Relaxed structures: TiO2

In TiO2, a fraction x of the Ti atoms was replaced by Ge. Every composition used one cell of 12 atoms with 4 of these sites, and the atoms and the lattice relaxed.

Ti3GeO8 (P3m1), relaxed in PBEsol (VASP):
{"group": "P3m1", "cell": {"a": 5.83, "c": 9.541}, "sites": [["Ge", "1a", 0, 0, 0.9394], ["O", "1a", 0, 0, 0.757], ["O", "1c", "2/3", "1/3", 0.2452], ["O", "3d", 0.3268, 0.1634, 0.9984], ["O", "3d", 0.3329, 0.1665, 0.5011], ["Ti", "1a", 0, 0, 0.5685], ["Ti", "1c", "2/3", "1/3", 0.0566], ["Ti", "1c", "2/3", "1/3", 0.4349]]}

TiGe3O8 (P3m1), unstable to distortion according to a learned potential, relaxed in PBEsol (VASP):
{"group": "P3m1", "cell": {"a": 5.679, "c": 9.334}, "sites": [["Ge", "1a", 0, 0, 0.9435], ["Ge", "1c", "2/3", "1/3", 0.0616], ["Ge", "1c", "2/3", "1/3", 0.4302], ["O", "1a", 0, 0, 0.7578], ["O", "1c", "2/3", "1/3", 0.246], ["O", "3d", 0.3333, 0.1667, 0.003], ["O", "3d", 0.3379, 0.169, 0.4957], ["Ti", "1a", 0, 0, 0.5648]]}
